Relaxed structures: Y2ZnAl

In Y2ZnAl, one Zn atom in 6 was replaced by Li, Cd or Sn. All runs used one cell of 24 atoms, in which the atoms and the lattice relaxed.

Y2ZnAl (Amm2), relaxed in r2SCAN:
{"group": "Amm2", "cell": {"a": 4.401, "b": 3.826, "c": 11.47}, "sites": [["Al", "2b", 0.5, 0, 0.4134], ["Y", "2a", 0, 0, 0.9971], ["Y", "2b", 0.5, 0, 0.6965], ["Zn", "2a", 0, 0, 0.2777]]}

Y2ZnAl (Amm2), relaxed in HSE06:
{"group": "Amm2", "cell": {"a": 4.437, "b": 3.813, "c": 11.517}, "sites": [["Al", "2b", 0.5, 0, 0.4143], ["Y", "2a", 0, 0, 0.9972], ["Y", "2b", 0.5, 0, 0.6961], ["Zn", "2a", 0, 0, 0.2772]]}

Y2ZnAl (Amm2), relaxed in HSE12s:
{"group": "Amm2", "cell": {"a": 4.451, "b": 3.821, "c": 11.54}, "sites": [["Al", "2b", 0.5, 0, 0.4145], ["Y", "2a", 0, 0, 0.9973], ["Y", "2b", 0.5, 0, 0.6956], ["Zn", "2a", 0, 0, 0.2773]]}

Li substituting for Zn in Y2ZnAl (Amm2), 1 in 6, relaxed in r2SCAN:
{"group": "Imm2", "cell": {"a": 8.907, "b": 11.388, "c": 11.513}, "sites": [["Al", "4c", 0.2462, 0.5, 0.0854], ["Al", "8e", 0.2475, 0.3291, 0.5868], ["Li", "2a", 0, 0, 0.7217], ["Y", "2a", 0, 0, 0.0132], ["Y", "2b", 0, 0.5, 0.5057], ["Y", "4c", 0.2451, 0.5, 0.8017], ["Y", "4d", 0, 0.1634, 0.5019], ["Y", "4d", 0, 0.3314, 0.9964], ["Y", "8e", 0.2391, 0.3324, 0.3064], ["Zn", "2b", 0, 0.5, 0.2171], ["Zn", "4d", 0, 0.1651, 0.222], ["Zn", "4d", 0, 0.3257, 0.7233]]}

Li substituting for Zn in Y2ZnAl (Amm2), 1 in 6, relaxed in PBEsol:
{"group": "Imm2", "cell": {"a": 8.889, "b": 10.973, "c": 11.477}, "sites": [["Al", "4c", 0.247, 0.5, 0.0868], ["Al", "8e", 0.248, 0.3257, 0.5876], ["Li", "2a", 0, 0, 0.721], ["Y", "2a", 0, 0, 0.0121], ["Y", "2b", 0, 0.5, 0.5057], ["Y", "4c", 0.2465, 0.5, 0.803], ["Y", "4d", 0, 0.1626, 0.4972], ["Y", "4d", 0, 0.3331, 0.993], ["Y", "8e", 0.2402, 0.3336, 0.31], ["Zn", "2b", 0, 0.5, 0.2164], ["Zn", "4d", 0, 0.1679, 0.2207], ["Zn", "4d", 0, 0.3255, 0.7223]]}

Li substituting for Zn in Y2ZnAl (Amm2), 1 in 6, relaxed in HSE06:
{"group": "Imm2", "cell": {"a": 8.97, "b": 11.357, "c": 11.56}, "sites": [["Al", "4c", 0.2474, 0.5, 0.0851], ["Al", "8e", 0.2478, 0.3289, 0.5859], ["Li", "2a", 0, 0, 0.7204], ["Y", "2a", 0, 0, 0.0124], ["Y", "2b", 0, 0.5, 0.5047], ["Y", "4c", 0.2464, 0.5, 0.8023], ["Y", "4d", 0, 0.1638, 0.5019], ["Y", "4d", 0, 0.3325, 0.9971], ["Y", "8e", 0.2421, 0.3329, 0.3066], ["Zn", "2b", 0, 0.5, 0.2187], ["Zn", "4d", 0, 0.1661, 0.2228], ["Zn", "4d", 0, 0.3283, 0.7237]]}

Li substituting for Zn in Y2ZnAl (Amm2), 1 in 6, relaxed in HSE12s:
{"group": "Imm2", "cell": {"a": 8.994, "b": 11.388, "c": 11.579}, "sites": [["Al", "4c", 0.2476, 0.5, 0.0849], ["Al", "8e", 0.2481, 0.3291, 0.5858], ["Li", "2a", 0, 0, 0.7197], ["Y", "2a", 0, 0, 0.0117], ["Y", "2b", 0, 0.5, 0.5049], ["Y", "4c", 0.2473, 0.5, 0.8028], ["Y", "4d", 0, 0.1641, 0.5018], ["Y", "4d", 0, 0.3327, 0.9975], ["Y", "8e", 0.2428, 0.333, 0.3069], ["Zn", "2b", 0, 0.5, 0.2188], ["Zn", "4d", 0, 0.1667, 0.2226], ["Zn", "4d", 0, 0.3288, 0.7234]]}

Cd substituting for Zn in Y2ZnAl (Amm2), 1 in 6, relaxed in r2SCAN:
{"group": "Imm2", "cell": {"a": 8.868, "b": 11.482, "c": 11.512}, "sites": [["Al", "4c", 0.2445, 0.5, 0.0837], ["Al", "8e", 0.2483, 0.3324, 0.5865], ["Cd", "2a", 0, 0, 0.7287], ["Y", "2a", 0, 0, 0.008], ["Y", "2b", 0, 0.5, 0.5054], ["Y", "4c", 0.243, 0.5, 0.8025], ["Y", "4d", 0, 0.1651, 0.5015], ["Y", "4d", 0, 0.3305, 0.0005], ["Y", "8e", 0.2389, 0.3312, 0.3046], ["Zn", "2b", 0, 0.5, 0.2189], ["Zn", "4d", 0, 0.1612, 0.2219], ["Zn", "4d", 0, 0.3264, 0.7231]]}

Cd substituting for Zn in Y2ZnAl (Amm2), 1 in 6, relaxed in PBEsol:
{"group": "Imm2", "cell": {"a": 8.854, "b": 11.08, "c": 11.471}, "sites": [["Al", "4c", 0.2448, 0.5, 0.0847], ["Al", "8e", 0.2486, 0.3304, 0.5873], ["Cd", "2a", 0, 0, 0.7272], ["Y", "2a", 0, 0, 0.0053], ["Y", "2b", 0, 0.5, 0.5049], ["Y", "4c", 0.2427, 0.5, 0.8044], ["Y", "4d", 0, 0.1643, 0.4978], ["Y", "4d", 0, 0.3311, 0.9971], ["Y", "8e", 0.2386, 0.332, 0.3081], ["Zn", "2b", 0, 0.5, 0.2181], ["Zn", "4d", 0, 0.1615, 0.2208], ["Zn", "4d", 0, 0.3239, 0.7225]]}

Cd substituting for Zn in Y2ZnAl (Amm2), 1 in 6, relaxed in HSE06:
{"group": "Imm2", "cell": {"a": 8.936, "b": 11.443, "c": 11.56}, "sites": [["Al", "4c", 0.2454, 0.5, 0.9168], ["Al", "8e", 0.2485, 0.3326, 0.4145], ["Cd", "2a", 0, 0, 0.2721], ["Y", "2a", 0, 0, 0.9933], ["Y", "2b", 0, 0.5, 0.4951], ["Y", "4c", 0.2426, 0.5, 0.1969], ["Y", "4d", 0, 0.1655, 0.4988], ["Y", "4d", 0, 0.331, 0.9989], ["Y", "8e", 0.2397, 0.3313, 0.6949], ["Zn", "2b", 0, 0.5, 0.78], ["Zn", "4d", 0, 0.1606, 0.7775], ["Zn", "4d", 0, 0.3261, 0.2763]]}

Cd substituting for Zn in Y2ZnAl (Amm2), 1 in 6, relaxed in HSE12s:
{"group": "Imm2", "cell": {"a": 8.962, "b": 11.467, "c": 11.581}, "sites": [["Al", "4c", 0.2455, 0.5, 0.083], ["Al", "8e", 0.2487, 0.3323, 0.5855], ["Cd", "2a", 0, 0, 0.7276], ["Y", "2a", 0, 0, 0.0065], ["Y", "2b", 0, 0.5, 0.5052], ["Y", "4c", 0.243, 0.5, 0.8034], ["Y", "4d", 0, 0.1654, 0.501], ["Y", "4d", 0, 0.3312, 0.001], ["Y", "8e", 0.2401, 0.3316, 0.3056], ["Zn", "2b", 0, 0.5, 0.2198], ["Zn", "4d", 0, 0.1612, 0.2222], ["Zn", "4d", 0, 0.3264, 0.7234]]}

Sn substituting for Zn in Y2ZnAl (Amm2), 1 in 6, relaxed in r2SCAN:
{"group": "Imm2", "cell": {"a": 8.737, "b": 11.802, "c": 11.432}, "sites": [["Al", "4c", 0.2442, 0.5, 0.0838], ["Al", "8e", 0.2493, 0.3384, 0.5846], ["Sn", "2a", 0, 0, 0.7308], ["Y", "2a", 0, 0, 0.0062], ["Y", "2b", 0, 0.5, 0.4961], ["Y", "4c", 0.2476, 0.5, 0.8041], ["Y", "4d", 0, 0.1701, 0.5071], ["Y", "4d", 0, 0.3299, 0.0075], ["Y", "8e", 0.2422, 0.3246, 0.301], ["Zn", "2b", 0, 0.5, 0.223], ["Zn", "4d", 0, 0.157, 0.2222], ["Zn", "4d", 0, 0.3422, 0.7219]]}

Sn substituting for Zn in Y2ZnAl (Amm2), 1 in 6, relaxed in PBEsol:
{"group": "Imm2", "cell": {"a": 8.733, "b": 11.356, "c": 11.415}, "sites": [["Al", "4c", 0.2437, 0.5, 0.9162], ["Al", "8e", 0.2485, 0.3437, 0.4139], ["Sn", "2a", 0, 0, 0.2706], ["Y", "2a", 0, 0, 0.0003], ["Y", "2b", 0, 0.5, 0.5098], ["Y", "4c", 0.2454, 0.5, 0.1903], ["Y", "4d", 0, 0.1712, 0.4947], ["Y", "4d", 0, 0.327, 0.9938], ["Y", "8e", 0.2411, 0.3236, 0.6973], ["Zn", "2b", 0, 0.5, 0.7787], ["Zn", "4d", 0, 0.1523, 0.7787], ["Zn", "4d", 0, 0.341, 0.2786]]}

Sn substituting for Zn in Y2ZnAl (Amm2), 1 in 6, relaxed in HSE06:
{"group": "Imm2", "cell": {"a": 8.813, "b": 11.712, "c": 11.484}, "sites": [["Al", "4c", 0.2454, 0.5, 0.083], ["Al", "8e", 0.2499, 0.1614, 0.0841], ["Sn", "2a", 0, 0, 0.729], ["Y", "2a", 0, 0, 0.004], ["Y", "2b", 0, 0.5, 0.4958], ["Y", "4c", 0.2491, 0.5, 0.8048], ["Y", "4d", 0, 0.171, 0.5072], ["Y", "4d", 0, 0.3311, 0.0077], ["Y", "8e", 0.2442, 0.3255, 0.3019], ["Zn", "2b", 0, 0.5, 0.224], ["Zn", "4d", 0, 0.1582, 0.2226], ["Zn", "4d", 0, 0.3451, 0.7222]]}

Sn substituting for Zn in Y2ZnAl (Amm2), 1 in 6, relaxed in HSE12s:
{"group": "Imm2", "cell": {"a": 8.835, "b": 11.741, "c": 11.504}, "sites": [["Al", "4c", 0.2458, 0.5, 0.9174], ["Al", "8e", 0.2499, 0.1617, 0.916], ["Sn", "2a", 0, 0, 0.2713], ["Y", "2a", 0, 0, 0.996], ["Y", "2b", 0, 0.5, 0.5031], ["Y", "4c", 0.2495, 0.5, 0.1949], ["Y", "4d", 0, 0.1707, 0.4932], ["Y", "4d", 0, 0.3311, 0.9926], ["Y", "8e", 0.2446, 0.3261, 0.6978], ["Zn", "2b", 0, 0.5, 0.7762], ["Zn", "4d", 0, 0.1591, 0.7776], ["Zn", "4d", 0, 0.344, 0.2775]]}
